Relaxed structures: SnGe2

Films of SnGe2 with (10-11) faces were cut to different thicknesses. Hydrogen caps every broken bond. The in-plane lattice was held at the bulk's, and all atoms relaxed.

The (10-11) surface of SnGe2 (P-3m1), 3.5 Å film, hydrogen-capped, relaxed in PBE (GPAW):
12
Lattice="4.2649 0 0 -2.1325 11.3016 0 0 0 17.2016" pbc="T T F"
H 0 6.143 6.402
H 2.132 2.362 6.662
H 2.132 10.131 6.733
Sn 0 6.097 8.133
Ge 2.132 2.386 8.229
Ge 2.132 10.157 8.3
Ge 0 3.547 8.902
Ge 2.132 0.016 8.973
Sn 2.132 7.607 9.069
H 2.132 0.039 10.539
H 0 3.572 10.469
H 2.132 7.561 10.799

The (10-11) surface of SnGe2 (P-3m1), 7.0 Å film, hydrogen-capped, relaxed in PBE (GPAW):
18
Lattice="4.2649 0 0 -2.1325 11.3016 0 0 0 20.6909" pbc="T T F"
H 0 5.891 6.27
H 2.132 2.31 6.79
H 2.132 10.315 6.778
Sn 0 6.012 8.004
Ge 2.132 10.176 8.346
Ge 2.132 2.349 8.363
Sn 2.132 7.565 8.942
Ge 0 3.54 9.048
Ge 0 11.28 9.159
Ge 0 3.624 11.532
Ge 2.132 0.062 11.643
Sn 2.132 7.339 11.749
Ge 0 1.253 12.328
Ge 2.132 4.728 12.345
Sn 0 8.892 12.687
H 0 1.293 13.901
H 2.132 4.589 13.913
H 0 9.013 14.421

The (10-11) surface of SnGe2 (P-3m1), 10.5 Å film, hydrogen-capped, relaxed in PBE (GPAW):
24
Lattice="4.2649 0 0 -2.1325 11.3016 0 0 0 24.1801" pbc="T T F"
H 0 5.625 6.232
H 2.132 10.442 6.799
H 2.132 2.349 6.89
Sn 0 5.918 7.948
Ge 2.132 10.189 8.354
Ge 2.132 2.342 8.465
Sn 2.132 7.534 8.761
Ge 0 3.52 9.177
Ge 0 11.265 9.22
Sn 2.132 7.298 11.56
Ge 2.132 0.033 11.716
Ge 0 3.602 11.683
Ge 0 1.202 12.497
Ge 2.132 4.77 12.464
Sn 0 8.807 12.621
Ge 0 1.283 15.003
Ge 2.132 4.84 14.96
Sn 0 8.571 15.419
Ge 2.132 2.462 15.715
Ge 0 5.916 15.826
Sn 2.132 10.186 16.232
H 2.132 2.454 17.29
H 0 5.663 17.381
H 2.132 10.48 17.948
